Orthorhombic Li2Gd2SiGe from first principles

The starting structure is that of HoPdGe (Pmmn), with Ho replaced by Gd, Pd replaced by Li, and the Ge on one of its sites replaced by Si.

VASP relaxed the atoms and the lattice in PBE+U, with PBE PAW potentials (Li_sv, Si, Ge_d, Gd), a 520 eV cutoff, Gaussian smearing of 0.1 eV, U = 6 eV on Gd f and 6×2×4 k-points along the computed cell's own vectors. The spins are collinear and spin–orbit coupling is left out, so no moment has an orbital part. An atom's moment is the part within a sphere round it, so the atoms' moments needn't add up to the cell's. In a test, a search of spin orders like the one below ended with antiparallel spins for three in four known antiferromagnets, and with parallel ones for seven in eight ferromagnets.

Computing times, on virtual CPUs of a shared server
Method | k-points | Work | Runs | Total CPU time
PBE+U (VASP) | 6×2×4 | 1 cell of 24 atoms, relaxed | 7 | 48 h
A total includes any relaxation, mostly from another method's geometry, and further runs for band edges, spin states, other properties or references, whose cells and meshes can differ.

The PBE+U formation energy is against the pure elements, each relaxed by the same method, and has no fitted corrections. In a test on known compounds, such values lay typically 0.05 eV per atom from measured enthalpies, and over 0.18 in one case of ten. It doesn't show whether the crystal is stable against other compounds.

The crystal is orthorhombic (Pmmn). Its 24-atom cell in POSCAR format:
Li2Gd2SiGe
1.0
4.4346 0 0
0 14.4703 0
0 0 7.6757
Li Si Ge Gd
8 4 4 8
Direct
0 0.8618 0.9159
0 0.1382 0.9159
0.5 0.6382 0.0841
0.5 0.3618 0.0841
0 0.3561 0.5831
0 0.6439 0.5831
0.5 0.1439 0.4169
0.5 0.8561 0.4169
0 0.8696 0.5827
0 0.1304 0.5827
0.5 0.6304 0.4173
0.5 0.3696 0.4173
0 0.3724 0.9169
0 0.6276 0.9169
0.5 0.1276 0.0831
0.5 0.8724 0.0831
0 0.7493 0.2496
0 0.2507 0.2496
0.5 0.7507 0.7504
0.5 0.2493 0.7504
0 0.5 0.2566
0.5 0 0.7434
0 0 0.2565
0.5 0.5 0.7435

Spin moments in μB, in the same order of atoms:
PBE+U: 0.00 0.00 0.00 0.00 0.00 0.00 0.00 0.00 0.02 0.02 −0.02 −0.02 0.02 0.02 −0.02 −0.02 6.96 6.96 −6.96 −6.96 6.96 −6.96 6.96 −6.96

Net spin moment of the 24-atom cell: PBE+U gives 0.00 μB
Formation energy: PBE+U gives −0.560 eV/atom
Volume: PBE+U gives 20.52 Å³ per atom

In PBE+U the state given has antiparallel spins that cancel, and no gap or one of under 0.1 eV. Its spins started with sizes of 7 μB on Gd. The crystal was first relaxed from a start with parallel spins, and two other patterns of signs were then tried at that geometry. The lower lay 3 meV per atom of Gd below the first state, so it was relaxed in its turn and is the one given. The first had parallel spins, with a net moment of 57.21 μB for this cell. So small a difference leaves the true order open. The relaxation kept the symmetry of the atoms and their starting spins. Any distortions of under 0.02 Å were then averaged out.